Relaxed structures: AuGa2

In AuGa2, every Au atom was replaced by Li or Pt. Each began in the structure of AuGa2, and the atoms and the lattice relaxed within its symmetry.

AuGa2 (Fm-3m), relaxed in PBE (Quantum ESPRESSO):
{"group": "Fm-3m", "cell": {"a": 6.208}, "sites": [["Au", "4a", 0, 0, 0], ["Ga", "8c", 0.25, 0.25, 0.25]]}

AuGa2 (Fm-3m), relaxed in RPBE (VASP):
{"group": "Fm-3m", "cell": {"a": 6.283}, "sites": [["Au", "4a", 0, 0, 0], ["Ga", "8c", 0.25, 0.25, 0.25]]}

AuGa2 (Fm-3m), relaxed in r2SCAN+D3(BJ) (GPAW):
{"group": "Fm-3m", "cell": {"a": 6.073}, "sites": [["Au", "4a", 0, 0, 0], ["Ga", "8c", 0.25, 0.25, 0.25]]}

LiGa2 (Fm-3m), relaxed in RPBE (VASP):
{"group": "Fm-3m", "cell": {"a": 6.084}, "sites": [["Ga", "8c", 0.25, 0.25, 0.25], ["Li", "4a", 0, 0, 0]]}

LiGa2 (Fm-3m), relaxed in r2SCAN+D3(BJ) (GPAW):
{"group": "Fm-3m", "cell": {"a": 5.851}, "sites": [["Ga", "8c", 0.25, 0.25, 0.25], ["Li", "4a", 0, 0, 0]]}

PtGa2 (Fm-3m), relaxed in RPBE (VASP):
{"group": "Fm-3m", "cell": {"a": 6.063}, "sites": [["Ga", "8c", 0.25, 0.25, 0.25], ["Pt", "4a", 0, 0, 0]]}

LiGa2 (Fm-3m), held on the lattice of AuGa2, relaxed in PBE (Quantum ESPRESSO):
{"group": "Fm-3m", "cell": {"a": 6.208}, "sites": [["Ga", "8c", 0.25, 0.25, 0.25], ["Li", "4a", 0, 0, 0]]}

LiGa2 (Fm-3m), held on the lattice of AuGa2, relaxed in RPBE (VASP):
{"group": "Fm-3m", "cell": {"a": 6.283}, "sites": [["Ga", "8c", 0.25, 0.25, 0.25], ["Li", "4a", 0, 0, 0]]}
